Relaxed structures: BeCl2

In BeCl2, every Be atom was replaced by Zn or Cd. Each began in the structure of BeCl2, and the atoms and the lattice relaxed within its symmetry.

BeCl2 (I-42d), relaxed in r2SCAN (VASP):
{"group": "I-42d", "cell": {"a": 5.271, "c": 8.962}, "sites": [["Be", "4a", 0, 0, 0], ["Cl", "8d", 0.2036, 0.75, 0.125]]}

BeCl2 (I-42d), relaxed in PBEsol (VASP):
{"group": "I-42d", "cell": {"a": 5.265, "c": 8.865}, "sites": [["Be", "4a", 0, 0, 0], ["Cl", "8d", 0.2035, 0.75, 0.125]]}

BeCl2 (I-42d), relaxed in WC (Quantum ESPRESSO):
{"group": "I-42d", "cell": {"a": 5.33, "c": 8.855}, "sites": [["Be", "4a", 0, 0, 0], ["Cl", "8d", 0.1992, 0.75, 0.125]]}

BeCl2 (I-42d), relaxed in MS-B86bl (VASP):
{"group": "I-42d", "cell": {"a": 5.589, "c": 8.959}, "sites": [["Be", "4a", 0, 0, 0], ["Cl", "8d", 0.1796, 0.75, 0.125]]}

ZnCl2 (I-42d), relaxed in r2SCAN (VASP):
{"group": "I-42d", "cell": {"a": 5.445, "c": 10.227}, "sites": [["Cl", "8d", 0.2388, 0.75, 0.125], ["Zn", "4a", 0, 0, 0]]}

ZnCl2 (I-42d), relaxed in WC (Quantum ESPRESSO) (doubtful: it relaxed to a cell whose proportions differ from the given one's by over 8%):
{"group": "I-42d", "cell": {"a": 5.727, "c": 9.846}, "sites": [["Cl", "8d", 0.2198, 0.75, 0.125], ["Zn", "4a", 0, 0, 0]]}

ZnCl2 (I-42d), relaxed in MS-B86bl (VASP) (doubtful: it relaxed to a cell whose proportions differ from the given one's by over 8%):
{"group": "I-42d", "cell": {"a": 6.041, "c": 10.083}, "sites": [["Cl", "8d", 0.1977, 0.75, 0.125], ["Zn", "4a", 0, 0, 0]]}

CdCl2 (I-42d), relaxed in r2SCAN (VASP):
{"group": "I-42d", "cell": {"a": 5.484, "c": 11.813}, "sites": [["Cd", "4a", 0, 0, 0], ["Cl", "8d", 0.233, 0.75, 0.625]]}

CdCl2 (I-42d), relaxed in PBEsol (VASP):
{"group": "I-42d", "cell": {"a": 5.552, "c": 11.518}, "sites": [["Cd", "4a", 0, 0, 0], ["Cl", "8d", 0.2379, 0.75, 0.625]]}

CdCl2 (I-42d), relaxed in WC (Quantum ESPRESSO):
{"group": "I-42d", "cell": {"a": 5.515, "c": 11.526}, "sites": [["Cd", "4a", 0, 0, 0], ["Cl", "8d", 0.2351, 0.75, 0.625]]}
